Relaxed structures: YSc4N5

Films of YSc4N5 with (100) faces were cut to different thicknesses. Each has the bulk's composition, and bare surfaces. Indices refer to the conventional cell of the ordered crystal (C2/m). On the cubic axes of the simpler crystal in which Sc and Y aren't told apart, (100) is of the type {211}. The in-plane lattice was held at the bulk's, and all atoms relaxed.

The (100) surface of YSc4N5 (C2/m), 4.7 Å film, relaxed in PBE (VASP):
10
Lattice="7.9809 0 0 0 3.2533 0 0 0 16.846" pbc="T T F"
N 0.19 1.627 6.788
Sc 4.006 1.627 6.888
Sc 1.199 0 7.34
N 5.063 0 7.47
N 2.655 1.627 8.423
Y 6.646 1.627 8.423
N 0.248 0 9.376
Sc 4.111 0 9.506
Sc 1.304 1.627 9.958
N 5.121 1.627 10.058
